Relaxed structures: Hf4SnSe10

One point defect at a time was put into Hf4SnSe10: Se vacancy (site 2 of 5); Se vacancy (site 3 of 5); Sn interstitial. The perfect cell has 30 atoms. Its lattice was held, and the atoms relaxed.

Hf4SnSe10 (C2/m), relaxed in r2SCAN+D3(BJ):
{"group": "C2/m", "cell": {"a": 32.752, "b": 3.763, "c": 6.228, "beta": 90.57}, "sites": [["Hf", "4i", 0.1018, 0.5, 0.9772], ["Hf", "4i", 0.2003, 0, 0.9972], ["Se", "4i", 0.0359, 0.5, 0.2431], ["Se", "4i", 0.0673, 0, 0.7354], ["Se", "4i", 0.1336, 0, 0.2362], ["Se", "4i", 0.1684, 0.5, 0.7403], ["Se", "4i", 0.2331, 0.5, 0.2482], ["Sn", "2a", 0, 0, 0]]}

Hf4SnSe10 (C2/m), relaxed in rVV10:
{"group": "C2/m", "cell": {"a": 33.299, "b": 3.817, "c": 6.182, "beta": 90.74}, "sites": [["Hf", "4i", 0.1025, 0.5, 0.9722], ["Hf", "4i", 0.2005, 0, 0.997], ["Se", "4i", 0.0372, 0.5, 0.2489], ["Se", "4i", 0.0682, 0, 0.7257], ["Se", "4i", 0.134, 0, 0.2397], ["Se", "4i", 0.169, 0.5, 0.7326], ["Se", "4i", 0.2331, 0.5, 0.2541], ["Sn", "2a", 0, 0, 0]]}

Hf4SnSe10 (C2/m), relaxed in r2SCAN+rVV10:
{"group": "C2/m", "cell": {"a": 32.757, "b": 3.764, "c": 6.23, "beta": 90.6}, "sites": [["Hf", "4i", 0.1018, 0.5, 0.9774], ["Hf", "4i", 0.2003, 0, 0.9972], ["Se", "4i", 0.0359, 0.5, 0.2433], ["Se", "4i", 0.0673, 0, 0.7354], ["Se", "4i", 0.1336, 0, 0.2366], ["Se", "4i", 0.1684, 0.5, 0.7402], ["Se", "4i", 0.2331, 0.5, 0.2484], ["Sn", "2a", 0, 0, 0]]}

A neutral Se vacancy (site 2 of 5) in Hf4SnSe10 (C2/m), 30-atom cell, relaxed in r2SCAN+D3(BJ):
29
Lattice="0.0311 -3.763 6.2277 -0.0311 -3.763 -6.2277 16.376 1.8815 0.0824" pbc="T T T"
Se 2.317 -3.765 -4.733
Se 11.737 -1.88 -4.325
Se 1.218 -5.672 -1.665
Se 1.217 -1.855 -1.668
Se 7.68 -5.645 -1.6
Se 4.46 -3.763 -1.646
Se 7.709 -1.88 -1.556
Se 10.985 -3.754 -1.399
Se 10.984 -0.008 -1.399
Hf 3.346 -5.668 -0.1
Hf 3.329 -1.859 -0.102
Hf 9.659 -5.642 0.013
Sn 0.249 -3.765 -0.01
Hf 6.516 -3.745 -0.039
Hf 6.53 -0.017 -0.022
Hf 9.784 -1.884 0.069
Hf 12.912 -3.943 0.407
Hf 12.909 0.181 0.405
Se 5.515 -5.645 1.508
Se 2.371 -3.763 1.531
Se 5.518 -1.881 1.524
Se 8.693 -3.774 1.588
Se 15.165 -3.688 1.613
Se 15.164 -0.077 1.607
Se 8.699 0.011 1.591
Se 11.945 -1.88 1.701
Se 4.517 -3.766 4.57
Se 13.995 -1.879 4.928
Sn 0.043 -3.762 6.225

A neutral Se vacancy (site 2 of 5) in Hf4SnSe10 (C2/m), 30-atom cell, relaxed in rVV10:
29
Lattice="0.0404 -3.8165 6.1824 -0.0404 -3.8165 -6.1824 16.6489 1.9083 0.1048" pbc="T T T"
Sn -0.039 -3.815 -6.148
Se 2.395 -3.819 -4.642
Se 11.914 -1.907 -4.247
Se 1.28 -5.775 -1.71
Se 4.55 -3.817 -1.661
Se 1.278 -1.86 -1.716
Se 7.835 -1.906 -1.574
Se 11.159 -3.805 -1.411
Se 11.158 -0.01 -1.411
Hf 3.405 -5.751 -0.093
Hf 3.383 -1.884 -0.098
Hf 9.8 -5.721 0.013
Sn 0.248 -3.819 -0.045
Hf 6.621 -3.797 -0.029
Hf 6.637 -0.021 -0.01
Hf 9.934 -1.911 0.074
Hf 13.119 -4 0.422
Hf 13.115 0.186 0.418
Se 5.622 -5.724 1.541
Se 2.426 -3.816 1.552
Se 8.843 -3.829 1.621
Se 5.625 -1.91 1.56
Se 8.848 0.014 1.624
Se 15.381 -3.723 1.689
Se 12.131 -1.906 1.73
Se 15.38 -0.096 1.68
Se 4.617 -3.819 4.508
Se 7.846 -1.909 4.56
Se 14.211 -1.904 4.871

A neutral Se vacancy (site 3 of 5) in Hf4SnSe10 (C2/m), 30-atom cell, relaxed in r2SCAN+D3(BJ):
29
Lattice="0.0311 -3.763 6.2277 -0.0311 -3.763 -6.2277 16.376 1.8815 0.0824" pbc="T T T"
Sn 0.007 -3.763 -6.138
Se 2.253 -3.762 -4.538
Se 14.214 -1.882 -1.731
Se 7.487 -5.643 -1.579
Se 1.261 -5.674 -1.488
Se 4.421 -3.76 -1.468
Se 10.865 -3.836 -1.479
Se 1.261 -1.857 -1.498
Se 7.614 -1.883 -1.464
Se 10.863 0.07 -1.485
Hf 13.178 -3.604 -0.225
Hf 13.178 -0.159 -0.226
Hf 9.492 -5.646 -0.146
Hf 9.797 -1.878 0.025
Hf 3.335 -5.65 0.124
Hf 6.474 -3.72 0.118
Hf 3.301 -1.87 0.116
Hf 6.47 -0.039 0.126
Sn 0.169 -3.767 0.153
Se 12.018 -1.883 1.465
Se 8.797 -3.814 1.578
Se 14.984 -3.812 1.609
Se 14.983 0.047 1.608
Se 8.808 0.052 1.582
Se 5.547 -5.647 1.68
Se 2.384 -3.759 1.725
Se 5.544 -1.88 1.713
Se 14.089 -1.882 4.681
Se 4.478 -3.764 4.759

A neutral Se vacancy (site 3 of 5) in Hf4SnSe10 (C2/m), 30-atom cell, relaxed in rVV10:
29
Lattice="0.0404 -3.8165 6.1824 -0.0404 -3.8165 -6.1824 16.6489 1.9083 0.1048" pbc="T T T"
Sn -0.006 -3.816 -6.096
Se 2.321 -3.817 -4.461
Se 14.415 -1.91 -1.741
Se 7.625 -5.723 -1.588
Se 1.32 -5.754 -1.533
Se 11.032 -3.888 -1.483
Se 4.514 -3.814 -1.486
Se 1.317 -1.884 -1.55
Se 7.747 -1.91 -1.475
Se 11.028 0.068 -1.49
Hf 13.377 -3.658 -0.206
Hf 13.376 -0.16 -0.208
Hf 9.65 -5.726 -0.122
Hf 9.954 -1.905 0.046
Hf 3.401 -5.73 0.128
Hf 6.588 -3.77 0.13
Hf 3.357 -1.895 0.113
Hf 6.585 -0.043 0.14
Sn 0.174 -3.821 0.159
Se 12.2 -1.91 1.513
Se 8.94 -3.868 1.625
Se 8.953 0.052 1.629
Se 5.651 -5.727 1.712
Se 15.196 -3.866 1.667
Se 5.645 -1.907 1.746
Se 15.195 0.047 1.663
Se 2.463 -3.811 1.757
Se 14.289 -1.909 4.623
Se 4.584 -3.817 4.697

A neutral Sn interstitial in Hf4SnSe10 (C2/m), 30-atom cell, relaxed in r2SCAN+D3(BJ):
{"group": "P-1", "cell": {"a": 7.276, "b": 7.276, "c": 16.484, "alpha": 92.89, "beta": 93.87, "gamma": 117.72}, "sites": [["Hf", "2i", 0.0483, 0.0561, 0.2119], ["Hf", "2i", 0.1495, 0.1488, 0.5964], ["Hf", "2i", 0.3493, 0.3524, 0.4034], ["Hf", "2i", 0.4502, 0.4424, 0.7881], ["Se", "2i", 0.0448, 0.787, 0.6599], ["Se", "2i", 0.0565, 0.3067, 0.7266], ["Se", "2i", 0.1513, 0.903, 0.0819], ["Se", "2i", 0.1636, 0.4088, 0.1446], ["Se", "2i", 0.243, 0.9912, 0.467], ["Se", "2i", 0.2573, 0.51, 0.5331], ["Se", "2i", 0.3463, 0.0802, 0.8531], ["Se", "2i", 0.3622, 0.6102, 0.9181], ["Se", "2i", 0.4426, 0.1947, 0.2743], ["Se", "2i", 0.4569, 0.7149, 0.3401], ["Sn", "1c", 0, 0.5, 0], ["Sn", "2i", 0.2666, 0.228, 0.9893]]}

A neutral Sn interstitial in Hf4SnSe10 (C2/m), 30-atom cell, relaxed in rVV10:
{"group": "P-1", "cell": {"a": 7.266, "b": 7.266, "c": 16.758, "alpha": 92.81, "beta": 94.05, "gamma": 116.63}, "sites": [["Hf", "2i", 0.0481, 0.0582, 0.2136], ["Hf", "2i", 0.1491, 0.1487, 0.5959], ["Hf", "2i", 0.3491, 0.3525, 0.4043], ["Hf", "2i", 0.4515, 0.4414, 0.7863], ["Se", "2i", 0.048, 0.7833, 0.6582], ["Se", "2i", 0.0538, 0.3088, 0.7252], ["Se", "2i", 0.1577, 0.9039, 0.0857], ["Se", "2i", 0.1592, 0.4158, 0.15], ["Se", "2i", 0.2464, 0.9881, 0.4673], ["Se", "2i", 0.254, 0.5134, 0.5329], ["Se", "2i", 0.3508, 0.0741, 0.8495], ["Se", "2i", 0.3611, 0.6145, 0.9143], ["Se", "2i", 0.4456, 0.1926, 0.2762], ["Se", "2i", 0.4542, 0.7189, 0.3418], ["Sn", "1c", 0, 0.5, 0], ["Sn", "2i", 0.2699, 0.2235, 0.9869]]}

A neutral Sn interstitial in Hf4SnSe10 (C2/m), 30-atom cell, relaxed in r2SCAN+rVV10:
{"group": "P-1", "cell": {"a": 7.279, "b": 7.279, "c": 16.486, "alpha": 92.87, "beta": 93.9, "gamma": 117.72}, "sites": [["Hf", "2i", 0.0481, 0.0565, 0.212], ["Hf", "2i", 0.1496, 0.1488, 0.5964], ["Hf", "2i", 0.3492, 0.3524, 0.4034], ["Hf", "2i", 0.4505, 0.4422, 0.788], ["Se", "2i", 0.045, 0.7868, 0.6598], ["Se", "2i", 0.0566, 0.3066, 0.7265], ["Se", "2i", 0.1513, 0.9034, 0.0822], ["Se", "2i", 0.1632, 0.4095, 0.1451], ["Se", "2i", 0.2431, 0.9911, 0.467], ["Se", "2i", 0.2573, 0.5102, 0.5331], ["Se", "2i", 0.3467, 0.0798, 0.853], ["Se", "2i", 0.3625, 0.6102, 0.918], ["Se", "2i", 0.4426, 0.1948, 0.2744], ["Se", "2i", 0.4567, 0.7151, 0.3402], ["Sn", "1c", 0, 0.5, 0], ["Sn", "2i", 0.2664, 0.2278, 0.9891]]}
